Crystal record: Cr5Mo2 (I4/mmm)

This crystal was modelled from Nb5W2 (I4/mmm) by replacing Nb by Cr, then replacing W by Mo.

Method
VASP relaxed the cell in r2SCAN, with PBE PAW potentials (Cr, Mo_sv), a 450 eV cutoff, Gaussian smearing of 0.1 eV. A copy was also relaxed with PBEsol (VASP), the machine-learned potential PET-OMat-S and vdW-DF2 (VASP).

Computing times, on virtual CPUs of a shared Intel Xeon server
Method | k-points | One run
r2SCAN (VASP) | 13×13×13 | 2.8 min on 4 CPUs
PBEsol (VASP) | 13×13×13 | 1.7 min on 4 CPUs
vdW-DF2 (VASP) | 13×13×13 | 2.6 min on 4 CPUs
revTPSS (VASP) | 13×13×13 | 5.9 min on 2 CPUs
PET-OMat-S | n/a | under 1 s on 1 CPU
One run is the wall time to compute the 7-atom cell from scratch, at fixed geometry with those k-points, plus any analysis of its bands, orbitals and charges, which differs between methods.

The properties listed below are for a state with no moment on Cr. vdW-DF2 is the second nonlocal van der Waals functional, made for molecules. The density of states is a broadened average over interpolated bands, and can be 20% or more from the value at the Fermi level itself. A review of the runs doubts the formation energy from r2SCAN (VASP), as the reference from which the result counts may be unsound.

Properties
Formation energy (eV/atom): r2SCAN gives 0.299, PBEsol gives 0.090, PET-OMat-S gives 0.083, vdW-DF2 gives 0.089
Volume per atom (Å³): r2SCAN gives 12.58, PBEsol gives 12.41, PET-OMat-S gives 12.90, vdW-DF2 gives 13.54
Bulk modulus (GPa): PET-OMat-S gives 204
Density of states at E_F (states/eV per atom): r2SCAN gives 0.70, PBEsol gives 0.77, vdW-DF2 gives 0.87

It has no band gap in r2SCAN, and the states at the Fermi level are mainly Cr d and Mo d.

Stability
At 0 K, PET-OMat-S finds no imaginary vibration in a supercell of 28 atoms. In r2SCAN it is unstable against its elements.

Structure
The crystal is tetragonal, I4/mmm (No. 139), with a = 2.917 Å, c = 20.698 Å. Its sites are Cr 2a (0, 0, 0), 4e (0, 0, 0.1339), 4e (0, 0, 0.4330); Mo 4e (0, 0, 0.2925).